Crystal record: Nd2Fe4Al3C3 (Cmcm)

The starting structure is that of Sc2Mo4Al3C3 (Cmcm), with Sc replaced by Nd, and Mo replaced by Fe.

Method
VASP relaxed the atoms and the lattice in PBE, with PBE PAW potentials (C, Al, Fe_pv, Nd_3), a 520 eV cutoff, Gaussian smearing of 0.1 eV and 6×6×2 k-points along the computed cell's own vectors. The spins are collinear and spin–orbit coupling is left out, so no moment has an orbital part. An atom's moment is the part within a sphere round it, so the atoms' moments needn't add up to the cell's. In a test, such moments on V to Ni lay typically 0.2 to 0.4 μB from measured ordered moments. In a test, a search of spin orders like the one below ended with antiparallel spins for three in four known antiferromagnets, and with parallel ones for seven in eight ferromagnets.

Computing times, on virtual CPUs of a shared Intel Xeon server
Method | k-points | Work | Runs | Total CPU time
PBE (VASP) | 6×6×2 | 1 cell of 24 atoms, relaxed | 5 | 4.6 h
A total includes any relaxation, mostly from another method's geometry, and further runs for band edges, spin states, other properties or references, whose cells and meshes can differ.

The 4f electrons of Nd are frozen in the core, as in Nd³⁺, so no computed moment includes theirs. By Hund's rules the free ion has 3.27 μB, from spin and orbit together, and a crystal's field can lower that. The PBE formation energy is against the pure elements, each relaxed by the same method, and has no fitted corrections. In a test on known compounds, such values lay typically 0.05 eV per atom from measured enthalpies, and over 0.18 in one case of ten. It doesn't show whether the crystal is stable against other compounds.

Structure
The crystal is orthorhombic (Cmcm). Its 24-atom cell in JSON:
{"lattice_angstrom": [[4.6919, -2.7069, 0.0], [4.6919, 2.7069, 0.0], [0.0, 0.0, 13.0749]], "species": ["C", "C", "C", "C", "C", "C", "Al", "Al", "Al", "Al", "Al", "Al", "Fe", "Fe", "Fe", "Fe", "Fe", "Fe", "Fe", "Fe", "Nd", "Nd", "Nd", "Nd"], "fractional": [[0.8097, 0.8097, 0.0], [0.1903, 0.1903, 0.5], [0.1903, 0.1903, 0.0], [0.8097, 0.8097, 0.5], [0.5, 0.5, 0.0], [0.5, 0.5, 0.5], [0.3406, 0.6594, 0.25], [0.6594, 0.3406, 0.75], [0.3422, 0.159, 0.25], [0.159, 0.3422, 0.75], [0.841, 0.6578, 0.25], [0.6578, 0.841, 0.75], [0.8309, 0.4872, 0.5657], [0.4872, 0.8309, 0.4343], [0.5128, 0.1691, 0.9343], [0.1691, 0.5128, 0.0657], [0.1691, 0.5128, 0.4343], [0.5128, 0.1691, 0.5657], [0.4872, 0.8309, 0.0657], [0.8309, 0.4872, 0.9343], [0.8444, 0.1556, 0.1219], [0.1556, 0.8444, 0.8781], [0.8444, 0.1556, 0.3781], [0.1556, 0.8444, 0.6219]]}

Spin moments in μB, without the 4f electrons of Nd, in the same order of atoms:
PBE: −0.04 −0.04 −0.04 −0.04 −0.05 −0.05 −0.01 −0.01 −0.01 −0.01 −0.01 −0.01 0.97 0.97 0.97 0.97 0.97 0.97 0.97 0.97 −0.01 −0.01 −0.01 −0.01

Results
Property | Method and value
Net spin moment of the 24-atom cell, without the 4f electrons of Nd | PBE gives 7.21 μB
Formation energy | PBE gives −0.164 eV/atom
Volume | PBE gives 13.84 Å³ per atom

In PBE the state given has parallel spins, and no gap or one of under 0.1 eV. Its spins started with sizes of 3 μB on Fe. The crystal was first relaxed from a start with parallel spins, and two other patterns of signs were then tried at that geometry. The first state is the one given. The nearest other had antiparallel spins that cancel, and lay 11 meV per atom of Fe above it. An order that wasn't tried may lie lower. The relaxation kept the symmetry of the atoms and their starting spins. Any distortions of under 0.02 Å were then averaged out.